Relaxed structures: Ag

The outermost plane of Ag on both faces of a (0001) film of Ag was replaced by Cu, In or Au. The film has 3 atoms in its cell. They relaxed, at the in-plane lattice that an earlier step gave it.

A (0001) film of Ag, about 7 Å thick, relaxed in PBE (GPAW):
3
Lattice="2.9132 0 0 -1.4566 2.5229 0 0 0 17.8495" pbc="T T F"
Ag 0 0 6.53
Ag 1.457 0.841 8.925
Ag 0 1.682 11.32

A (0001) film of Ag, about 7 Å thick, relaxed in PBEsol+D3(BJ) (Quantum ESPRESSO):
3
Lattice="2.9132 0 0 -1.4566 2.5229 0 0 0 17.8495" pbc="T T F"
Ag 0 0 6.666
Ag 1.457 0.841 8.925
Ag 0 1.682 11.184

A (0001) film of Ag, about 7 Å thick, relaxed in r2SCAN+rVV10 (VASP):
3
Lattice="2.9132 0 0 -1.4566 2.5229 0 0 0 17.8495" pbc="T T F"
Ag 0 0 6.602
Ag 1.457 0.841 8.925
Ag 0 1.682 11.248

A (0001) film of Ag, about 7 Å thick, with Cu for the outermost Ag, relaxed in PBE (GPAW):
3
Lattice="2.9132 0 0 -1.4566 2.5229 0 0 0 17.7876" pbc="T T F"
Cu 0 0 6.79
Ag 1.457 0.841 8.894
Cu 0 1.682 10.998

A (0001) film of Ag, about 7 Å thick, with Cu for the outermost Ag, relaxed in PBEsol+D3(BJ) (Quantum ESPRESSO):
3
Lattice="2.9132 0 0 -1.4566 2.5229 0 0 0 17.7876" pbc="T T F"
Cu 0 0 6.887
Ag 1.457 0.841 8.894
Cu 0 1.682 10.901

A (0001) film of Ag, about 7 Å thick, with In for the outermost Ag, relaxed in PBE (GPAW):
3
Lattice="2.9132 0 0 -1.4566 2.5229 0 0 0 17.7876" pbc="T T F"
In 0 0 6.235
Ag 1.457 0.841 8.894
In 0 1.682 11.553

A (0001) film of Ag, about 7 Å thick, with In for the outermost Ag, relaxed in PBEsol+D3(BJ) (Quantum ESPRESSO):
3
Lattice="2.9132 0 0 -1.4566 2.5229 0 0 0 17.7876" pbc="T T F"
In 0 0 6.366
Ag 1.457 0.841 8.894
In 0 1.682 11.422

A (0001) film of Ag, about 7 Å thick, with Au for the outermost Ag, relaxed in PBE (GPAW):
3
Lattice="2.9132 0 0 -1.4566 2.5229 0 0 0 17.7876" pbc="T T F"
Au 0 0 6.473
Ag 1.457 0.841 8.894
Au 0 1.682 11.315

A (0001) film of Ag, about 7 Å thick, with Au for the outermost Ag, relaxed in PBEsol+D3(BJ) (Quantum ESPRESSO):
3
Lattice="2.9132 0 0 -1.4566 2.5229 0 0 0 17.7876" pbc="T T F"
Au 0 0 6.622
Ag 1.457 0.841 8.894
Au 0 1.682 11.166

A (0001) film of Ag, about 7 Å thick, with Au for the outermost Ag, relaxed in r2SCAN+rVV10 (VASP):
3
Lattice="2.9132 0 0 -1.4566 2.5229 0 0 0 17.7876" pbc="T T F"
Au 0 0 6.55
Ag 1.457 0.841 8.894
Au 0 1.682 11.238
